Orthorhombic WTaSe3Te from first principles

WTaSe3Te was derived from WMoSe3Te (Imm2; itself made from WSe2 by substitution) by replacing Mo by Ta.

The geometry is from PBE+D3(BJ) (VASP, 450 eV cutoff) under symmetry constraints.

Computing times, on virtual CPUs of a shared server
Method | k-points | One run
PBE+D3(BJ) (VASP) | 9×9×9 | 2.4 min on 16 CPUs
One run is the wall time to compute the 12-atom cell from scratch, at fixed geometry with those k-points, plus any analysis of its bands, orbitals and charges, which differs between methods.

The density of states is a broadened average over interpolated bands, and can be 20% or more from the value at the Fermi level itself. The orbitals' densities at the program's own Fermi level add up to more than the PBE+D3(BJ) density of states. Two such values in three are over 10% too low, and some by half.

data_WTaSe3Te
_symmetry_space_group_name_H-M 'Imm2'
_symmetry_Int_Tables_number 44
_cell_length_a 3.408
_cell_length_b 25.934
_cell_length_c 5.899
_cell_angle_alpha 90
_cell_angle_beta 90
_cell_angle_gamma 90
loop_
_atom_site_label
_atom_site_fract_x
_atom_site_fract_y
_atom_site_fract_z
Se1 0 0.4355 0.6686
Se2 0 0.1849 0.3324
Se3 0 0.315 0.3338
Ta1 0 0.2499 0.6663
Te1 0 0.0705 0.6652
W1 0 0 0.3219
W2 0 0.5 0.3453

Formation energy (eV/atom): PBE+D3(BJ) gives −0.553
Volume per atom (Å³): PBE+D3(BJ) gives 21.72
Density of states within 0.4 eV of E_F (states/eV per atom): PBE+D3(BJ) gives 0.41

It has no band gap in PBE+D3(BJ), and the states at the Fermi level are mainly Ta d and Se p.